Relaxed structures: MnZnPCl

In a sheet of MnZnPCl, every Mn atom was replaced by Ni, Cu or Sn. Each began in the structure of MnZnPCl, and the atoms and the in-plane lattice relaxed within its symmetry.

A sheet of MnZnPCl, spin-polarized, not the ground state, relaxed in PBE (GPAW):
4
Lattice="4.0033 0 0 -2.0017 3.467 0 0 0 16.4742" pbc="T T F"
Cl 0 0 6.478
Mn 0 2.311 7.583
P 0 2.311 9.914
Zn 2.002 1.156 9.986

A sheet of NiZnPCl, spin-polarized, relaxed in PBE (GPAW):
4
Lattice="3.9263 0 0 -1.9631 3.4003 0 0 0 16.4438" pbc="T T F"
Cl 0 0 6.793
Ni 0 2.267 7.488
P 0 2.267 9.719
Zn 1.963 1.133 9.948

A sheet of CuZnPCl, spin-polarized, relaxed in PBE (GPAW):
4
Lattice="3.9312 0 0 -1.9656 3.4045 0 0 0 16.3811" pbc="T T F"
Cl 0 0 6.64
Cu 0 2.27 7.481
P 0 2.27 9.753
Zn 1.966 1.135 9.929

A sheet of SnZnPCl, unstable to distortion according to a learned potential, relaxed in PBE (GPAW):
4
Lattice="4.2459 0 0 -2.1229 3.677 0 0 0 16.4636" pbc="T T F"
Cl 0 0 6.138
Sn 0 2.451 7.482
Zn 2.123 1.226 10.22
P 0 2.451 10.153

A sheet of CuZnPCl, held on the lattice of MnZnPCl, spin-polarized, relaxed in PBE (GPAW):
4
Lattice="4.0022 0 0 -2.0011 3.466 0 0 0 16.4742" pbc="T T F"
Cl 0 0 6.729
Cu 0 2.311 7.52
P 0 2.311 9.797
Zn 2.001 1.155 9.915
